Relaxed structures from a DFT study of interstitial Al in Sb2Te3 (R-3m)

They can include metastable forms and reference structures, such as a clean host or a free molecule. Learned potentials proposed many of the starting structures, and made any amorphous part.

A periodic cell (AlSb20Te30, charge +2, net moment 1 μB), relaxed in DD-RSH-CAM:
51
Lattice="10.7161 -3.7122 0 -4.2864 2.4748 -10.3073 0 14.8487 0" pbc="T T T"
Te -0.038 9.891 -10.272
Te 2.156 13.649 -10.25
Sb 6.476 8.637 -8.614
Sb 4.279 4.854 -8.384
Sb -2.191 8.556 -8.36
Sb 2.087 8.708 -8.371
Sb 4.27 12.381 -8.35
Sb -2.081 16.12 -8.405
Sb 6.423 1.161 -8.337
Sb 0.013 4.983 -8.338
Sb 0.057 12.459 -8.337
Sb 2.158 1.274 -8.248
Te -2.142 3.721 -6.653
Te 6.38 3.661 -6.682
Te -0.048 7.463 -6.657
Te 4.378 7.452 -6.724
Te -2.233 11.148 -6.726
Te 6.442 11.08 -6.74
Te 2.106 11.173 -6.654
Te 4.27 0.017 -6.616
Te 2.135 3.76 -6.605
Te -0.01 14.902 -6.622
Al 6.428 8.664 -5.173
Te 6.482 -1.181 -3.669
Te 0.012 2.433 -3.748
Te 4.286 2.474 -3.7
Te 8.593 2.464 -3.737
Te 2.156 6.14 -3.731
Te 0.041 9.868 -3.697
Te 2.194 13.579 -3.69
Te 6.416 6.247 -3.613
Te 4.377 9.892 -3.621
Te 8.483 9.877 -3.627
Sb -0.014 4.92 -2.1
Sb 8.582 -2.374 -1.97
Sb 2.13 1.214 -2.012
Sb 6.438 1.321 -2.017
Sb 8.591 4.949 -2
Sb 2.086 8.581 -2.012
Sb 0.056 12.334 -1.981
Sb 4.335 12.49 -1.986
Sb 4.226 4.924 -1.947
Sb 6.384 8.695 -1.733
Te -0.011 7.393 -0.1
Te 2.182 11.151 -0.079
Te 4.301 0.029 -0.02
Te 8.574 0.002 -0.021
Te 2.131 3.69 -0.023
Te 6.424 3.745 -0.027
Te 8.576 7.426 -0.02
Te 0.008 14.821 -0.017

A periodic cell (AlSb20Te30, charge +1), relaxed in DD-RSH-CAM:
51
Lattice="10.7161 -3.7122 0 -4.2864 2.4748 -10.3073 0 14.8487 0" pbc="T T T"
Te -2.175 6.197 -10.282
Te -4.247 9.874 -10.285
Te -0.026 9.852 -10.288
Al -2.149 8.65 -9.252
Sb 2.14 1.204 -8.394
Sb 0.054 4.855 -8.435
Sb 4.269 4.92 -8.413
Sb 6.401 8.748 -8.402
Sb 4.229 12.343 -8.401
Sb -2.18 16.087 -8.406
Sb 6.366 1.157 -8.342
Sb 2.207 8.578 -8.342
Sb -0.019 12.412 -8.345
Te 4.207 -0.058 -6.685
Te -2.165 3.697 -6.716
Te 2.133 3.653 -6.724
Te 4.336 7.428 -6.667
Te 2.081 11.145 -6.675
Te 6.337 11.198 -6.705
Te -0.01 14.891 -6.713
Sb -2.063 8.696 -6.565
Te 6.107 3.522 -6.549
Te 0.409 7.067 -6.546
Te -2.236 11.677 -6.516
Te 4.306 9.874 -3.779
Te 6.433 -1.263 -3.711
Te -0.006 2.467 -3.712
Te 4.263 2.453 -3.688
Te 8.588 2.452 -3.716
Te 2.243 6.145 -3.672
Te 6.433 6.146 -3.714
Te 0.017 9.876 -3.724
Te 8.595 9.966 -3.67
Te 2.114 13.567 -3.747
Sb 2.13 1.153 -2.133
Sb -0.03 4.92 -2.05
Sb 8.528 4.981 -2.106
Sb 2.167 8.687 -2.077
Sb 6.458 8.745 -2.103
Sb 8.546 -2.454 -1.976
Sb 6.408 1.207 -2.016
Sb 4.293 4.943 -1.977
Sb 4.276 12.36 -2.041
Sb -0.001 12.387 -1.945
Te 4.267 -0.066 -0.099
Te 8.569 0.023 -0.068
Te 8.523 7.417 -0.084
Te 2.137 11.137 -0.074
Te 6.384 11.132 -0.092
Te 6.464 3.684 -0.032
Te 10.691 11.119 -0.033
